Relaxed structures: Y6Ge2Se3S

One point defect at a time was put into Y6Ge2Se3S: Ge vacancy; S-on-Ge antisite; Y vacancy (next to 3 Ge and 3 Se). The perfect cell has 36 atoms. Its lattice was held, and the atoms relaxed.

A neutral Ge vacancy in Y6Ge2Se3S (P-1), 36-atom cell, relaxed in r2SCAN:
35
Lattice="-1.9497 4.0853 7.9641 -6.9781 2.0427 -7.9674 -8.9278 -6.128 -0.0033" pbc="T T T"
Y -7.538 0.009 -5.871
Se -13.587 -2.024 -5.314
Y -10.691 -2.058 -4.673
S -7.957 -2.041 -3.986
S -7.954 2.039 -3.991
Y -5.216 2.049 -3.259
Y -14.127 -0.005 -3.246
Se -11.218 -4.081 -2.672
Se -11.234 0.01 -2.669
Y -8.351 0.016 -2.089
Y -8.341 4.06 -2.063
Ge -14.565 -2.042 -1.352
Ge -5.629 -0.011 -1.343
Y -2.876 0.042 -0.657
Y -11.802 -2.04 -0.597
Y -11.805 2.002 -0.648
Se -8.922 -2.041 0.005
Se -8.946 2.065 0.014
Se -8.945 6.108 0.001
Y -6.104 -2.038 0.566
Y -14.988 0.001 0.592
Y -6.049 2.033 0.588
Ge -3.286 2.009 1.346
Ge -12.213 0.035 1.353
Y -9.507 -4.114 2.067
Y -9.511 0.025 2.053
Se -6.61 -0.022 2.657
Se -6.655 4.083 2.657
Y -12.654 -2.047 3.242
Y -3.705 0.018 3.283
S -9.905 -2.041 3.979
Y -7.163 2.039 4.71
Se -4.236 2.03 5.304
Y -10.292 0.006 5.902
Ge -7.577 0.01 6.63

A neutral Ge vacancy in Y6Ge2Se3S (P-1), 36-atom cell, relaxed in PBEsol:
35
Lattice="-1.9196 4.0345 7.8522 -6.8847 2.0172 -7.8589 -8.8043 -6.0517 -0.0068" pbc="T T T"
Y -7.415 0.007 -5.794
Se -13.389 -2.001 -5.248
Y -10.548 -2.034 -4.59
S -7.851 -2.01 -3.933
S -7.847 2.01 -3.939
Y -13.936 -0.006 -3.233
Y -5.147 2.025 -3.241
Se -11.079 -4.032 -2.635
Se -11.092 0.014 -2.628
Y -8.255 0.015 -2.064
Y -8.247 4.014 -2.043
Ge -14.362 -2.018 -1.337
Ge -5.55 -0.01 -1.325
Y -2.819 0.031 -0.659
Y -11.616 -2.013 -0.609
Y -11.627 1.99 -0.648
Se -8.793 -2.016 0.005
Se -8.819 2.036 0.009
Se -8.819 6.035 -0.003
Y -6.022 -2.013 0.574
Y -14.799 0.001 0.591
Y -5.983 2.007 0.592
Ge -12.046 0.032 1.325
Ge -3.241 1.986 1.321
Y -9.355 -4.06 2.044
Y -9.361 0.024 2.034
Se -6.507 -0.019 2.615
Se -6.55 4.031 2.613
Y -12.476 -2.022 3.214
Y -3.655 0.018 3.252
S -9.767 -2.016 3.92
Y -7.064 2.012 4.619
Se -4.189 2.003 5.223
Y -10.169 0.003 5.806
Ge -7.47 0.009 6.535

A neutral S-on-Ge antisite in Y6Ge2Se3S (P-1), 36-atom cell, relaxed in r2SCAN:
36
Lattice="-1.9497 4.0853 7.9641 -6.9781 2.0427 -7.9674 -8.9278 -6.128 -0.0033" pbc="T T T"
S -10.265 0 -6.615
Y -7.569 0.003 -5.879
Se -13.59 -2.028 -5.312
Y -10.691 -2.059 -4.722
S -7.966 -2.034 -3.992
S -7.964 2.033 -3.992
Y -5.205 2.04 -3.252
Y -14.131 0.001 -3.243
Se -11.221 -4.088 -2.668
Se -11.216 0.01 -2.687
Y -8.336 0 -2.065
Y -8.336 4.069 -2.069
Ge -14.565 -2.044 -1.356
Ge -5.63 -0.006 -1.346
Y -11.802 -2.045 -0.605
Y -2.895 0.008 -0.597
Y -11.827 2.041 -0.594
Se -8.917 -2.041 0.007
Se -8.949 2.06 0.005
Se -8.947 6.108 -0.002
Y -6.036 -2.039 0.579
Y -14.983 0.001 0.589
Y -6.052 2.04 0.595
Ge -12.216 0.014 1.344
Ge -3.288 2.028 1.349
Y -9.51 0.012 2.048
Y -9.508 -4.102 2.055
Se -6.612 -0.013 2.658
Se -6.649 4.085 2.655
Y -12.659 -2.042 3.243
Y -3.707 0.01 3.24
S -9.905 -2.04 3.978
Y -7.158 2.044 4.71
Se -4.246 2.033 5.313
Y -10.292 0.019 5.906
Ge -7.582 0.007 6.621

A neutral S-on-Ge antisite in Y6Ge2Se3S (P-1), 36-atom cell, relaxed in PBEsol:
36
Lattice="-1.9196 4.0345 7.8522 -6.8847 2.0172 -7.8589 -8.8043 -6.0517 -0.0068" pbc="T T T"
S -10.128 0 -6.532
Y -7.466 0.002 -5.801
Se -13.394 -2.006 -5.244
Y -10.539 -2.015 -4.644
S -7.854 -2.01 -3.936
S -7.852 2.009 -3.937
Y -13.941 0.001 -3.228
Y -5.138 2.015 -3.233
Se -11.082 -4.036 -2.633
Se -11.079 0.014 -2.641
Y -8.241 4.021 -2.053
Y -8.244 -0.001 -2.046
Ge -14.361 -2.019 -1.339
Ge -5.553 -0.005 -1.329
Y -11.616 -2.019 -0.616
Y -2.837 -0.008 -0.595
Y -11.645 2.031 -0.592
Se -8.788 -2.016 0.005
Se -8.82 2.032 -0.001
Se -8.82 6.035 -0.008
Y -5.953 -2.014 0.59
Y -14.794 0.001 0.59
Y -5.986 2.014 0.599
Ge -12.049 0.013 1.319
Ge -3.244 2.004 1.325
Y -9.357 -4.049 2.03
Y -9.359 0.011 2.026
Se -6.51 -0.011 2.617
Se -6.546 4.034 2.612
Y -12.48 -2.016 3.216
Y -3.648 -0.007 3.205
S -9.768 -2.014 3.919
Y -7.06 2.019 4.619
Se -4.198 2.005 5.231
Y -10.168 0.016 5.81
Ge -7.475 0.005 6.527

A neutral Y vacancy (next to 3 Ge and 3 Se) in Y6Ge2Se3S (P-1), 36-atom cell, relaxed in r2SCAN:
35
Lattice="-1.9497 4.0853 7.9641 -6.9781 2.0427 -7.9674 -8.9278 -6.128 -0.0033" pbc="T T T"
Ge -10.278 0 -6.62
Y -7.571 0.002 -5.943
Se -13.644 -2.082 -5.256
Y -10.74 -2.017 -4.75
S -7.962 2.049 -3.989
Y -14.115 0.022 -3.276
Y -5.194 2.027 -3.233
Se -11.197 -4.086 -2.673
Se -11.204 0.001 -2.671
Y -8.307 -0.023 -2.008
Y -8.329 4.084 -2.041
Ge -14.57 -2.033 -1.349
Ge -5.651 -0.038 -1.328
Y -11.793 -2.044 -0.606
Y -2.9 -0.019 -0.597
Y -11.828 2.065 -0.601
Se -8.943 -2.043 -0.011
Se -8.93 2.043 -0.013
Y -14.981 0.043 0.59
Y -6.055 2.007 0.595
Ge -12.204 0.005 1.349
Ge -3.28 2.039 1.35
Y -9.475 -4.06 2.005
Y -9.469 -0.028 2.004
Se -6.645 4.085 2.649
Se -6.655 0.035 2.681
Y -12.654 -2.04 3.234
Y -3.758 -0.027 3.217
S -9.905 -2.043 3.973
S -9.908 2.037 3.97
Y -7.151 2.034 4.734
Se -4.225 2.042 5.291
Y -10.259 0.022 5.958
Ge -7.597 0.025 6.631
Se -10.878 -2.043 7.952

A neutral Y vacancy (next to 3 Ge and 3 Se) in Y6Ge2Se3S (P-1), 36-atom cell, relaxed in PBEsol:
35
Lattice="-1.9196 4.0345 7.8522 -6.8847 2.0172 -7.8589 -8.8043 -6.0517 -0.0068" pbc="T T T"
Ge -10.209 0.001 -6.559
Y -7.48 0.002 -5.865
Se -13.443 -2.036 -5.182
Y -10.584 -1.999 -4.655
S -7.849 2.017 -3.937
Y -13.927 0.038 -3.237
Y -5.131 1.986 -3.2
Se -11.063 -4.034 -2.638
Se -11.066 -0.001 -2.633
Y -8.228 -0.022 -2.006
Y -8.229 4.033 -2.027
Ge -14.358 -2.006 -1.327
Ge -5.572 -0.101 -1.269
Y -11.596 -2.018 -0.612
Y -2.817 -0.009 -0.614
Y -11.624 2.031 -0.621
Se -8.779 -2.019 -0.005
Se -8.802 2.018 -0.017
Y -14.794 0.042 0.602
Y -5.987 1.988 0.605
Ge -12.04 0.007 1.319
Ge -3.237 2.012 1.325
Y -9.329 -4.013 1.992
Y -9.326 -0.023 1.985
Se -6.541 -0.007 2.605
Se -6.556 4.04 2.599
Y -12.473 -2.015 3.206
Y -3.692 -0.02 3.203
S -9.763 -2.013 3.919
S -9.771 2.014 3.901
Y -7.048 2.006 4.597
Se -4.173 2.017 5.213
Y -10.151 0.024 5.849
Ge -7.49 0.09 6.582
Se -10.72 -2.015 7.838
